Relaxed structures: MoS2

In MoS2, a fraction x of the Mo atoms was replaced by Nb. Every composition used one cell of 12 atoms with 4 of these sites, and the atoms and the lattice relaxed.

NbMo3S8 (R3m), relaxed in r2SCAN+D3(BJ):
{"group": "R3m", "cell": {"a": 6.451, "c": 17.948}, "sites": [["Mo", "9b", 0.0014, 0.5007, 0], ["Nb", "3a", 0, 0, 0.0001], ["S", "3a", 0, 0, 0.5822], ["S", "3a", 0, 0, 0.7511], ["S", "9b", 0.1691, 0.3382, 0.0859], ["S", "9b", 0.1691, 0.3383, 0.9139]]}

NbMo3S8 (R3m), relaxed in rVV10:
{"group": "R3m", "cell": {"a": 6.542, "c": 18.116}, "sites": [["Mo", "9b", 0.1674, 0.3347, 0.3333], ["Nb", "3a", 0, 0, 0.9999], ["S", "3a", 0, 0, 0.2484], ["S", "3a", 0, 0, 0.4183], ["S", "9b", 0.0045, 0.5023, 0.247], ["S", "9b", 0.0047, 0.5023, 0.4198]]}

NbMo3S8 (R3m), relaxed in HSE06+D3(BJ):
{"group": "R3m", "cell": {"a": 6.334, "c": 17.231}, "sites": [["Mo", "9b", 0.0013, 0.5007, 0.0001], ["Nb", "3a", 0, 0, 0.0001], ["S", "3a", 0, 0, 0.5791], ["S", "3a", 0, 0, 0.7542], ["S", "9b", 0.1691, 0.3381, 0.0893], ["S", "9b", 0.1692, 0.3384, 0.9105]]}

NbMoS4 (Pm), relaxed in r2SCAN+D3(BJ):
{"group": "Pm", "cell": {"a": 5.654, "b": 3.262, "c": 6.299, "beta": 107.58}, "sites": [["Mo", "1b", 0.0033, 0.5, 0], ["Nb", "1a", 0.4952, 0, 0.9994], ["S", "1a", 0.7533, 0, 0.7465], ["S", "1a", 0.9236, 0, 0.2537], ["S", "1b", 0.2416, 0.5, 0.7407], ["S", "1b", 0.4164, 0.5, 0.2598]]}

NbMoS4 (Pm), relaxed in rVV10:
{"group": "Pm", "cell": {"a": 5.729, "b": 3.305, "c": 6.349, "beta": 107.65}, "sites": [["Mo", "1a", 0.0028, 0, 0.9999], ["Nb", "1b", 0.4959, 0.5, 0.9995], ["S", "1a", 0.2414, 0, 0.7392], ["S", "1a", 0.417, 0, 0.2615], ["S", "1b", 0.7523, 0.5, 0.7442], ["S", "1b", 0.924, 0.5, 0.2559]]}

NbMoS4 (Pm), relaxed in HSE06+D3(BJ):
{"group": "Pm", "cell": {"a": 5.553, "b": 3.203, "c": 6.071, "beta": 107.99}, "sites": [["Mo", "1a", 0.0043, 0, 0.9999], ["Nb", "1b", 0.4939, 0.5, 0.9991], ["S", "1a", 0.2378, 0, 0.7301], ["S", "1a", 0.4205, 0, 0.2707], ["S", "1b", 0.75, 0.5, 0.7375], ["S", "1b", 0.9269, 0.5, 0.2629]]}

Nb3MoS8 (R3m), relaxed in r2SCAN+D3(BJ):
{"group": "R3m", "cell": {"a": 6.595, "c": 18.102}, "sites": [["Mo", "3a", 0, 0, 0], ["Nb", "9b", 0.0085, 0.5043, 0.9998], ["S", "3a", 0, 0, 0.2452], ["S", "3a", 0, 0, 0.4217], ["S", "9b", 0.1684, 0.3367, 0.7513], ["S", "9b", 0.1685, 0.3369, 0.5822]]}

Nb3MoS8 (R3m), relaxed in HSE06+D3(BJ):
{"group": "R3m", "cell": {"a": 6.48, "c": 17.386}, "sites": [["Mo", "3a", 0, 0, 0.9999], ["Nb", "9b", 0.0117, 0.5059, 0.9998], ["S", "3a", 0, 0, 0.2406], ["S", "3a", 0, 0, 0.4263], ["S", "9b", 0.1682, 0.3364, 0.7543], ["S", "9b", 0.1684, 0.3367, 0.5793]]}
